Ag2Cu3AuSn2 (Pm)

Ag2Cu3AuSn2 was derived from Ag2Cu3NiSn2 (Pm; itself made from Ag3Sn by substitution) by replacing Ni by Au.

LDA: plane-wave DFT (Quantum ESPRESSO), gave the structure
MACE-MPA-0: machine-learned potential, relaxed for itself
PBEsol: plane-wave DFT (VASP), relaxed for itself

Computing times, on virtual CPUs of a shared server
Method | k-points | One run
LDA (Quantum ESPRESSO) | 7×8×6 | 3.3 min on 16 CPUs
PBEsol (VASP) | 7×8×6 | not given
r2SCAN (VASP) | 7×8×6 | not given
MACE-MPA-0 | n/a | under 1 s on 1 CPU
One run is the wall time to compute the 8-atom cell from scratch, at fixed geometry with those k-points, plus any analysis of its bands, orbitals and charges, which differs between methods.

The density of states is a broadened average over interpolated bands, and can be 20% or more from the value at the Fermi level itself.

Property | Method and value
Formation energy (eV/atom) | LDA gives 0.008, MACE-MPA-0 gives 0.024, PBEsol gives −0.016
Volume per atom (Å³) | LDA gives 15.54, MACE-MPA-0 gives 17.02, PBEsol gives 16.12
Bulk modulus (GPa) | MACE-MPA-0 gives 83
Density of states at E_F (states/eV per atom) | LDA gives 0.27, PBEsol gives 0.27

It has no band gap in LDA.

At 0 K, MACE-MPA-0 finds a vibration that is very soft or unstable.

The crystal is monoclinic, Pm (No. 6), with a = 4.942 Å, b = 4.447 Å, c = 5.657 Å, β = 90.6°. Its sites are Au 1a (0.151, 0, 0.234); Cu 1b (0.328, 1/2, 0.000), 1b (0.828, 1/2, 0.243), 1a (0.174, 0, 0.752); Ag 1a (0.687, 0, 0.504), 1b (0.857, 1/2, 0.766); Sn 1a (0.648, 0, 0.000), 1b (0.327, 1/2, 0.500).